Crystal record: Pb6SiO8 (P63mc)

Pb6SiO8 was modelled from Sn6SiO8 (P63mc) by replacing Sn by Pb.

PBEsol: plane-wave DFT (VASP), gave the structure
HSE06@PBE: hybrid DFT (GPAW), at the PBEsol geometry
SevenNet-l3i5: machine-learned potential, relaxed for itself
r2SCAN: meta-GGA DFT (VASP), at the PBEsol geometry

Computing times, on virtual CPUs of a shared server
Method | k-points | One run
PBEsol (VASP) | 4×4×2 | not given
r2SCAN (VASP) | 4×4×2 | not given
HSE06@PBE (GPAW) | 2×2×1 | 3.8 min on 16 CPUs
SevenNet-l3i5 | n/a | 1.8 s on 1 CPU
One run is the wall time to compute the 30-atom cell from scratch, at fixed geometry with those k-points, plus any analysis of its bands, orbitals and charges, which differs between methods.

Spin-orbit coupling is left out of the properties listed below, though the crystal holds Pb.

Property | Method and value
Band gap (eV) | PBEsol gives 2.28, HSE06@PBE gives 3.23, r2SCAN gives 2.71
Formation energy (eV/atom) | PBEsol gives −1.502, SevenNet-l3i5 gives −1.465
Volume per atom (Å³) | PBEsol gives 19.65, SevenNet-l3i5 gives 20.86
Harmonic-mean electron mass (m_e) | PBEsol gives 0.394

In PBEsol the gap is direct; the valence edge is mainly O p and Pb s; the conduction edge is mainly Pb p.

At 0 K, SevenNet-l3i5 finds it unstable, with imaginary vibration at the zone centre (down to 27i cm⁻¹).

data_Pb6SiO8
_symmetry_space_group_name_H-M 'P63mc'
_symmetry_Int_Tables_number 186
_cell_length_a 7.47
_cell_length_b 7.47
_cell_length_c 12.203
_cell_angle_alpha 90
_cell_angle_beta 90
_cell_angle_gamma 120
loop_
_atom_site_label
_atom_site_fract_x
_atom_site_fract_y
_atom_site_fract_z
O1 0.3712 0.1856 0.4156
O2 0.5457 0.0915 0.0516
O3 0.3333 0.6667 0.13
O4 0.6667 0.3333 0.2328
Si1 0.6667 0.3333 0.0969
Pb1 0.1681 0.3361 0.0925
Pb2 0.5023 0.0046 0.348

Si has 4 O at 1.66 Å; Pb has 4 O at 2.17 to 2.56 Å.